Orthorhombic Zr2Zn3 from first principles

The starting structure is a calculated one from the Alexandria database (agm003205116).

How was it computed?
The geometry is from r2SCAN (our DFT code, 500 eV cutoff) under symmetry constraints. Single-point runs followed with the hybrid HSE06 (our DFT code). Values from PBEsol (our DFT code) and the machine-learned potential PET-OMat-S follow a separate relaxation.

Computing times, on virtual CPUs of a shared AMD EPYC server
Method | k-points | One run
r2SCAN (our DFT code) | 7×7×7 | 1.9 min on 1 CPU
r2SCAN (VASP) | 7×7×7 | not given
PBEsol (our DFT code) | 7×7×7 | 66 s on 1 CPU
r2SCAN+SOC (our DFT code) | 7×7×7 | 4.4 min on 4 CPUs
HSE06 (our DFT code) | 7×7×7 | 92 s on 8 CPUs
HSE12s (our DFT code) | 7×7×7 | 2.1 min on 8 CPUs
PET-OMat-S | n/a | under 1 s on 1 CPU
One run is the wall time to compute the 10-atom cell from scratch, at fixed geometry with those k-points, plus any analysis of its bands, orbitals and charges, which differs between methods.

HSE06 tends to make a metal's bands too wide and its moments too large, so a GGA is often nearer to measurement. The density of states is a broadened average over interpolated bands, and can be 20% or more from the value at the Fermi level itself.

What does the calculation predict?
Property | r2SCAN | HSE06 | PBEsol | PET-OMat-S
Formation energy (eV/atom) | −0.289 | n/a | −0.261 | −0.246
Volume per atom (Å³) | 17.67 | n/a | 17.21 | 18.00
Bulk modulus (GPa) | n/a | n/a | 116 | 102
Density of states at E_F (states/eV per atom) | 0.87 | 0.67 | 0.96 | n/a
Shear modulus (GPa) | n/a | n/a | 55 | 49
Debye temperature from elasticity (K) | n/a | n/a | 354 | 336
Highest phonon at Γ (cm⁻¹) | n/a | n/a | 253 | 241

It has no band gap in r2SCAN, and the states at the Fermi level are mainly Zr d. It has none in HSE06 or HSE12s either.

What is known of its stability?
At 0 K, PBEsol finds no imaginary vibration at the zone centre.

Where are the atoms?
Orthorhombic, Fdd2 (No. 43), with a = 9.387 Å, b = 13.731 Å, c = 5.485 Å
Zn 8a (0, 0, 0.171), 16b (0.074, 0.1192, 0.504)
Zr 16b (0.332, 0.0523, 0.249)